Relaxed structures: Pt4Pd3Al

In Pt4Pd3Al, one Al atom in 4 was replaced by In or Tl. All runs used one cell of 32 atoms, in which the atoms and the lattice relaxed.

Pt4Pd3Al (C2/m), relaxed in r2SCAN:
{"group": "C2/m", "cell": {"a": 5.531, "b": 5.532, "c": 8.232, "beta": 109.6}, "sites": [["Al", "2b", 0, 0.5, 0], ["Pd", "2a", 0, 0, 0], ["Pd", "4i", 0.2473, 0, 0.4944], ["Pt", "8j", 0.1296, 0.25, 0.7593]]}

Pt4Pd3Al (C2/m), relaxed in PBEsol:
{"group": "C2/m", "cell": {"a": 5.496, "b": 5.497, "c": 8.192, "beta": 109.58}, "sites": [["Al", "2b", 0, 0.5, 0], ["Pd", "2a", 0, 0, 0], ["Pd", "4i", 0.2476, 0, 0.495], ["Pt", "8j", 0.1289, 0.25, 0.7578]]}

In substituting for Al in Pt4Pd3Al (C2/m), 1 in 4, relaxed in r2SCAN:
{"group": "C2/m", "cell": {"a": 11.106, "b": 11.105, "c": 8.272, "beta": 109.57}, "sites": [["Al", "2a", 0, 0, 0], ["Al", "4e", 0.25, 0.25, 0], ["In", "2b", 0, 0.5, 0], ["Pd", "4g", 0, 0.2481, 0], ["Pd", "4i", 0.1254, 0, 0.5052], ["Pd", "4i", 0.1265, 0.5, 0.5027], ["Pd", "4i", 0.2483, 0, 0.0012], ["Pd", "8j", 0.1235, 0.2491, 0.4936], ["Pt", "8j", 0.0641, 0.1239, 0.7597], ["Pt", "8j", 0.0665, 0.3718, 0.7528], ["Pt", "8j", 0.1845, 0.124, 0.2419], ["Pt", "8j", 0.19, 0.3719, 0.2457]]}

In substituting for Al in Pt4Pd3Al (C2/m), 1 in 4, relaxed in PBEsol:
{"group": "C2/m", "cell": {"a": 11.031, "b": 11.031, "c": 8.234, "beta": 109.54}, "sites": [["Al", "2a", 0, 0, 0], ["Al", "4e", 0.25, 0.25, 0], ["In", "2b", 0, 0.5, 0], ["Pd", "4g", 0, 0.2475, 0], ["Pd", "4i", 0.1253, 0, 0.5046], ["Pd", "4i", 0.1264, 0.5, 0.5025], ["Pd", "4i", 0.2477, 0, 0.0009], ["Pd", "8j", 0.1236, 0.2492, 0.4944], ["Pt", "8j", 0.0638, 0.1241, 0.7577], ["Pt", "8j", 0.0659, 0.3722, 0.752], ["Pt", "8j", 0.1851, 0.1242, 0.2435], ["Pt", "8j", 0.1898, 0.3722, 0.2468]]}

Tl substituting for Al in Pt4Pd3Al (C2/m), 1 in 4, relaxed in r2SCAN:
{"group": "C2/m", "cell": {"a": 11.13, "b": 11.127, "c": 8.28, "beta": 109.6}, "sites": [["Al", "2a", 0, 0, 0], ["Al", "4e", 0.25, 0.25, 0], ["Pd", "4g", 0, 0.2465, 0], ["Pd", "4i", 0.1251, 0, 0.5054], ["Pd", "4i", 0.1264, 0.5, 0.5014], ["Pd", "4i", 0.2469, 0, 0.0018], ["Pd", "8j", 0.1234, 0.2489, 0.4935], ["Pt", "8j", 0.0638, 0.1235, 0.7595], ["Pt", "8j", 0.0673, 0.3704, 0.7508], ["Pt", "8j", 0.1843, 0.1237, 0.243], ["Pt", "8j", 0.1917, 0.3706, 0.247], ["Tl", "2b", 0, 0.5, 0]]}

Tl substituting for Al in Pt4Pd3Al (C2/m), 1 in 4, relaxed in PBEsol:
{"group": "C2/m", "cell": {"a": 11.051, "b": 11.05, "c": 8.243, "beta": 109.56}, "sites": [["Al", "2a", 0, 0, 0], ["Al", "4e", 0.25, 0.25, 0], ["Pd", "4g", 0, 0.246, 0], ["Pd", "4i", 0.1251, 0, 0.5048], ["Pd", "4i", 0.1263, 0.5, 0.5014], ["Pd", "4i", 0.2463, 0, 0.0013], ["Pd", "8j", 0.1236, 0.249, 0.4943], ["Pt", "8j", 0.0634, 0.1237, 0.7574], ["Pt", "8j", 0.0666, 0.3711, 0.7502], ["Pt", "8j", 0.185, 0.1239, 0.2445], ["Pt", "8j", 0.1913, 0.3711, 0.248], ["Tl", "2b", 0, 0.5, 0]]}
